Relaxed structures: Ga2Al3O8

Films of Ga2Al3O8 were cut with (100) or (110) faces. Each has the bulk's composition, and bare surfaces. Indices refer to the conventional cell of the ordered crystal (C2/m). The in-plane lattice was held at the bulk's, and all atoms relaxed.

Ga2Al3O8 (C2/m), relaxed in r2SCAN+rVV10:
{"group": "C2/m", "cell": {"a": 9.707, "b": 5.7, "c": 4.887, "beta": 111.84}, "sites": [["Al", "2a", 0, 0, 0], ["Al", "4h", 0, 0.2592, 0.5], ["Ga", "4i", 0.1847, 0.5, 0.145], ["O", "4i", 0.1103, 0, 0.7445], ["O", "4i", 0.1131, 0.5, 0.7359], ["O", "8j", 0.1102, 0.2359, 0.2569]]}

The (100) surface of Ga2Al3O8 (C2/m), 13.5 Å film, relaxed in r2SCAN+rVV10:
39
Lattice="4.8852 0 0 0 5.702 0 0 0 25.3403" pbc="T T F"
Ga 1.741 0 6.888
O 4.853 0 7.023
O 2.593 1.548 7.091
O 2.593 4.154 7.091
O 0.109 2.851 7.251
Al 4.185 1.41 8.074
Al 1.71 2.851 8.132
Al 4.185 4.292 8.074
O 3.409 0 9.076
O 0.878 1.471 9.149
O 3.353 2.851 9.147
O 0.878 4.231 9.149
Ga 1.718 0 9.859
Ga 3.629 2.851 10.974
O 1.948 0 11.69
O 4.444 1.348 11.671
O 1.895 2.851 11.654
O 4.444 4.354 11.671
Al 3.59 0 12.67
Al 1.148 1.484 12.67
Al 1.148 4.218 12.67
O 0.347 0 13.651
O 2.736 1.348 13.669
O 0.401 2.851 13.686
O 2.736 4.354 13.669
Ga 3.551 2.851 14.366
Ga 0.577 0 15.482
O 1.417 1.471 16.191
O 3.827 2.851 16.193
O 1.417 4.231 16.191
O 3.772 0 16.264
Al 0.585 2.851 17.208
Al 2.996 1.41 17.266
Al 2.996 4.292 17.266
O 2.186 2.851 18.09
O 4.588 1.548 18.25
O 4.588 4.154 18.25
O 2.328 0 18.318
Ga 0.554 0 18.452

The (110) surface of Ga2Al3O8 (C2/m), 14.5 Å film, relaxed in r2SCAN:
39
Lattice="4.8967 -0.0019 0 -1.8014 5.3448 0 0 0 26.4146" pbc="T T F"
O 1.641 0.928 6.359
O 0.974 3.347 6.743
Ga 0.153 0.312 7.092
Al 2.355 2.314 7.222
O 4.004 1.685 7.52
O 3.259 4 7.804
Al 0.014 3.182 8.339
O 1.638 2.241 8.936
O 0.884 4.705 8.956
Al 2.446 3.895 9.666
Ga 1.852 0.678 9.968
O -0.861 2.981 9.983
O 0.092 0.159 10.22
O 1.683 3.766 11.322
O 2.677 0.941 11.565
Ga -0.061 3.192 11.648
Al 4.249 0.003 11.959
O -0.861 4.577 12.562
O 0.149 1.641 12.663
Al 1.799 0.79 13.207
O 1.648 5.285 13.751
O 2.658 2.348 13.852
Al 4.246 1.576 14.456
O 0.922 0.64 14.849
Ga 1.858 3.733 14.767
O 0.114 3.159 15.092
O 3.506 1.421 16.195
Ga 1.746 0.903 16.446
O 2.658 3.944 16.431
Al -0.649 3.03 16.748
O 0.912 2.221 17.458
O 0.158 4.684 17.478
Al 1.782 3.743 18.076
O 3.435 2.923 18.61
O 2.689 5.239 18.894
Al -0.558 4.611 19.192
Ga 3.445 1.269 19.323
O 0.823 3.578 19.672
O 1.957 0.653 20.056

The (110) surface of Ga2Al3O8 (C2/m), 14.5 Å film, relaxed in PBEsol:
39
Lattice="4.9123 -0.0002 0 -1.8053 5.3454 0 0 0 26.4146" pbc="T T F"
O 1.653 0.903 6.333
O 0.976 3.334 6.729
Ga 0.165 0.303 7.086
Al 2.357 2.298 7.206
O 4.015 1.673 7.509
O 3.267 3.987 7.798
Al 0.018 3.169 8.323
O 1.644 2.227 8.932
O 0.89 4.695 8.947
Al 2.455 3.884 9.655
Ga 1.857 0.66 9.967
O -0.862 2.967 9.975
O 0.088 0.153 10.213
O 1.694 3.758 11.321
O 2.688 0.943 11.563
Ga -0.058 3.195 11.639
Al 4.262 0 11.957
O -0.862 4.575 12.565
O 0.149 1.64 12.662
Al 1.805 0.791 13.207
O 1.656 5.287 13.753
O 2.667 2.353 13.85
Al 4.26 1.582 14.457
Ga 1.862 3.733 14.776
O 0.922 0.639 14.851
O 0.111 3.169 15.094
O 3.522 1.429 16.201
Ga 1.753 0.922 16.447
O 2.667 3.961 16.439
Al -0.65 3.044 16.76
O 0.914 2.232 17.468
O 0.161 4.701 17.482
Al 1.787 3.758 18.092
O 3.45 2.94 18.617
O 2.702 5.254 18.906
Al -0.552 4.63 19.208
Ga 3.445 1.279 19.328
O 0.829 3.593 19.686
O 1.958 0.679 20.082

The (110) surface of Ga2Al3O8 (C2/m), 14.5 Å film, relaxed in r2SCAN+rVV10:
39
Lattice="4.8853 -0.0062 0 -1.8019 5.3355 0 0 0 26.4146" pbc="T T F"
O 1.632 0.918 6.368
O 0.963 3.34 6.75
Ga 0.146 0.306 7.105
Al 2.343 2.306 7.23
O 3.987 1.671 7.538
O 3.243 3.983 7.816
Al 0.007 3.171 8.349
O 1.625 2.234 8.944
O 0.876 4.695 8.961
Al 2.432 3.882 9.673
Ga 1.848 0.675 9.973
O -0.867 2.97 9.991
O 0.088 0.16 10.224
O 1.673 3.752 11.329
O 2.67 0.939 11.568
Ga -0.069 3.183 11.653
Al 4.237 -0.002 11.962
O -0.866 4.566 12.568
O 0.149 1.635 12.665
Al 1.794 0.787 13.207
O 1.638 5.274 13.75
O 2.652 2.344 13.847
Al 4.236 1.57 14.453
O 0.918 0.635 14.847
Ga 1.856 3.727 14.762
O 0.113 3.158 15.086
O 3.5 1.415 16.191
Ga 1.741 0.899 16.441
O 2.653 3.939 16.423
Al -0.646 3.028 16.742
O 0.911 2.215 17.453
O 0.161 4.676 17.471
Al 1.779 3.739 18.066
O 3.429 2.921 18.598
O 2.684 5.232 18.876
Al -0.556 4.604 19.185
Ga 3.443 1.268 19.309
O 0.824 3.57 19.664
O 1.956 0.656 20.046
